Crystal record: GaAl6P7 (I-4m2)

GaAl6P7 was modelled from GaAl6Sb7 (I-4m2; itself made from AlSb by substitution) by replacing Sb by P.

PBEsol: plane-wave DFT (VASP), gave the structure
PET-OMat-S+D3(BJ): machine-learned potential, relaxed for itself

Computing times, on virtual CPUs of a shared server
Method | k-points | One run
PBEsol (VASP) | 7×7×7 | 3.4 min on 1 CPU
PET-OMat-S+D3(BJ) | n/a | under 1 s on 1 CPU
One run is the wall time to compute the 14-atom cell from scratch, at fixed geometry with those k-points, plus any analysis of its bands, orbitals and charges, which differs between methods.

The formation energy's elemental references include orthorhombic P.

The crystal is tetragonal (I-4m2). Its primitive cell in extended XYZ format, in Å:
14
Lattice="-3.8666 0 0 0 3.8666 0 -1.9333 -1.9333 -19.1223" pbc="T T T"
Al -3.867 0 -16.401
Al -1.933 1.933 -2.721
Al -3.867 0 -5.456
Al -1.933 1.933 -8.193
Al -3.867 0 -10.929
Al -1.933 1.933 -13.666
Ga 0 0 0
P -3.867 1.933 -17.764
P -3.867 1.933 -1.358
P -1.933 0 -4.088
P -3.867 1.933 -6.825
P -1.933 0 -9.561
P -3.867 1.933 -12.298
P -1.933 0 -15.034

Al has 4 P at 2.37 Å; Ga has 4 P at 2.36 Å.

Band gap (eV): PBEsol gives 1.43
Formation energy (eV/atom): PBEsol gives −0.549, PET-OMat-S+D3(BJ) gives −0.553
Volume per atom (Å³): PBEsol gives 20.42, PET-OMat-S+D3(BJ) gives 20.25
Bulk modulus (GPa): PET-OMat-S+D3(BJ) gives 87
Harmonic-mean hole mass (m_e): PBEsol gives 0.33

In PBEsol the gap is nearly direct; the valence edge is mainly P p; the conduction edge is mainly Al p and P s. mBJ in the program VASP has no result, as it failed a test of convergence.

At 0 K, PET-OMat-S+D3(BJ) finds no imaginary vibration in a supercell of 56 atoms.